Relaxed structures: ZrSiC2

Biaxial strain was applied to ZrSiC2 in the (0001) plane. Positive strain is tensile. Indices refer to the conventional cell of the ordered crystal (P3m1). The atoms and the rest of the lattice relaxed, so that the only stress is the imposed one.

ZrSiC2 (P3m1), -1.5% biaxial strain in the (0001) plane, relaxed in r2SCAN (VASP):
{"group": "P3m1", "cell": {"a": 3.327, "c": 5.487}, "sites": [["C", "1b", "1/3", "2/3", 0.8428], ["C", "1c", "2/3", "1/3", 0.409], ["Si", "1b", "1/3", "2/3", 0.5045], ["Zr", "1c", "2/3", "1/3", 0.9937]]}

ZrSiC2 (P3m1), -1.5% biaxial strain in the (0001) plane, relaxed in PBEsol (Quantum ESPRESSO):
{"group": "P3m1", "cell": {"a": 3.313, "c": 5.454}, "sites": [["C", "1b", "1/3", "2/3", 0.8434], ["C", "1c", "2/3", "1/3", 0.4098], ["Si", "1b", "1/3", "2/3", 0.5024], ["Zr", "1c", "2/3", "1/3", 0.9944]]}

ZrSiC2 (P3m1), -1.5% biaxial strain in the (0001) plane, relaxed in PBE (ABINIT):
{"group": "P3m1", "cell": {"a": 3.331, "c": 5.515}, "sites": [["C", "1b", "1/3", "2/3", 0.8426], ["C", "1c", "2/3", "1/3", 0.4089], ["Si", "1b", "1/3", "2/3", 0.5037], ["Zr", "1c", "2/3", "1/3", 0.9948]]}

ZrSiC2 (P3m1), -3% biaxial strain in the (0001) plane, relaxed in r2SCAN (VASP):
{"group": "P3m1", "cell": {"a": 3.277, "c": 5.558}, "sites": [["C", "1b", "1/3", "2/3", 0.8394], ["C", "1c", "2/3", "1/3", 0.4083], ["Si", "1b", "1/3", "2/3", 0.5045], ["Zr", "1c", "2/3", "1/3", 0.9977]]}

ZrSiC2 (P3m1), -3% biaxial strain in the (0001) plane, relaxed in PBEsol (Quantum ESPRESSO):
{"group": "P3m1", "cell": {"a": 3.263, "c": 5.534}, "sites": [["C", "1b", "1/3", "2/3", 0.8397], ["C", "1c", "2/3", "1/3", 0.4086], ["Si", "1b", "1/3", "2/3", 0.5028], ["Zr", "1c", "2/3", "1/3", 0.9989]]}

ZrSiC2 (P3m1), -3% biaxial strain in the (0001) plane, relaxed in PBE (ABINIT):
{"group": "P3m1", "cell": {"a": 3.28, "c": 5.588}, "sites": [["C", "1b", "1/3", "2/3", 0.8392], ["C", "1c", "2/3", "1/3", 0.4083], ["Si", "1b", "1/3", "2/3", 0.5038], ["Zr", "1c", "2/3", "1/3", 0.9988]]}

ZrSiC2 (P3m1), -4.5% biaxial strain in the (0001) plane, relaxed in r2SCAN (VASP):
{"group": "P3m1", "cell": {"a": 3.226, "c": 5.623}, "sites": [["C", "1b", "1/3", "2/3", 0.8364], ["C", "1c", "2/3", "1/3", 0.4078], ["Si", "1b", "1/3", "2/3", 0.5046], ["Zr", "1c", "2/3", "1/3", 0.0012]]}

ZrSiC2 (P3m1), -4.5% biaxial strain in the (0001) plane, relaxed in PBEsol (Quantum ESPRESSO):
{"group": "P3m1", "cell": {"a": 3.212, "c": 5.605}, "sites": [["C", "1b", "1/3", "2/3", 0.8365], ["C", "1c", "2/3", "1/3", 0.4078], ["Si", "1b", "1/3", "2/3", 0.5031], ["Zr", "1c", "2/3", "1/3", 0.0026]]}

ZrSiC2 (P3m1), -4.5% biaxial strain in the (0001) plane, relaxed in PBE (ABINIT):
{"group": "P3m1", "cell": {"a": 3.229, "c": 5.654}, "sites": [["C", "1b", "1/3", "2/3", 0.836], ["C", "1c", "2/3", "1/3", 0.4078], ["Si", "1b", "1/3", "2/3", 0.5038], ["Zr", "1c", "2/3", "1/3", 0.0023]]}

ZrSiC2 (P3m1), -4.5% biaxial strain in the (0001) plane, other dimensions held, relaxed in r2SCAN (VASP):
{"group": "P3m1", "cell": {"a": 3.226, "c": 5.41}, "sites": [["C", "1b", "1/3", "2/3", 0.8391], ["C", "1c", "2/3", "1/3", 0.4099], ["Si", "1b", "1/3", "2/3", 0.5022], ["Zr", "1c", "2/3", "1/3", 0.9988]]}

ZrSiC2 (P3m1), -4.5% biaxial strain in the (0001) plane, other dimensions held, relaxed in PBEsol (Quantum ESPRESSO):
{"group": "P3m1", "cell": {"a": 3.212, "c": 5.365}, "sites": [["C", "1b", "1/3", "2/3", 0.8398], ["C", "1c", "2/3", "1/3", 0.4107], ["Si", "1b", "1/3", "2/3", 0.5], ["Zr", "1c", "2/3", "1/3", 0.9996]]}

ZrSiC2 (P3m1), -4.5% biaxial strain in the (0001) plane, other dimensions held, relaxed in PBE (ABINIT):
{"group": "P3m1", "cell": {"a": 3.229, "c": 5.435}, "sites": [["C", "1b", "1/3", "2/3", 0.8388], ["C", "1c", "2/3", "1/3", 0.4098], ["Si", "1b", "1/3", "2/3", 0.5014], ["Zr", "1c", "2/3", "1/3", 0]]}
